Monoclinic Au3Ag4 from first principles

The starting structure is a calculated one from the Alexandria database (agm003289845).

Method
The geometry is from r2SCAN (our DFT code, 500 eV cutoff) under symmetry constraints. Values from PBEsol (our DFT code) and the machine-learned potential PET-OMat-S follow a separate relaxation.

Computing times, on virtual CPUs of a shared AMD EPYC server
Method | k-points | One run
r2SCAN (our DFT code) | 12×6×12 | 2.3 min on 2 CPUs
r2SCAN (VASP) | 12×6×12 | not given
PBEsol (our DFT code) | 12×6×12 | 1.9 min on 1 CPU
r2SCAN-L (VASP) | 12×6×12 | not given
r2SCAN+rVV10 (our DFT code) | 12×6×12 | 53 s on 2 CPUs
HSE06 (our DFT code) | 11×6×11 | 56 s on 16 CPUs
HISS (our DFT code) | 11×6×11 | 51 s on 16 CPUs
PET-OMat-S | n/a | under 1 s on 1 CPU
One run is the wall time to compute the 7-atom cell from scratch, at fixed geometry with those k-points, plus any analysis of its bands, orbitals and charges, which differs between methods.

The density of states is a broadened average over interpolated bands, and can be 20% or more from the value at the Fermi level itself. The k-mesh alone can make changes of about 3% in the density of states, so its trend here is hardly resolved.

Properties
Formation energy (eV/atom): r2SCAN gives −0.022, PBEsol gives 0.005, PET-OMat-S gives −0.022
Volume per atom (Å³): r2SCAN gives 17.79, PBEsol gives 17.18, PET-OMat-S gives 18.25
Bulk modulus (GPa): PET-OMat-S gives 102
Density of states at E_F (states/eV per atom): r2SCAN gives 0.25, PBEsol gives 0.27
Highest phonon at Γ (cm⁻¹): PBEsol gives 177, PET-OMat-S gives 158

It has no band gap in r2SCAN. It has none in HSE06 or HISS either.

Stability
At 0 K, PBEsol finds almost no stiffness against one strain.

Structure
Monoclinic, C2/m (No. 12), with a = 13.932 Å, b = 2.825 Å, c = 7.081 Å, β = 116.7°
Ag 4i (0.0785, 0, 0.703), 4i (0.3670, 0, 0.601)
Au 2a (0, 0, 0), 4i (0.2230, 0, 0.155)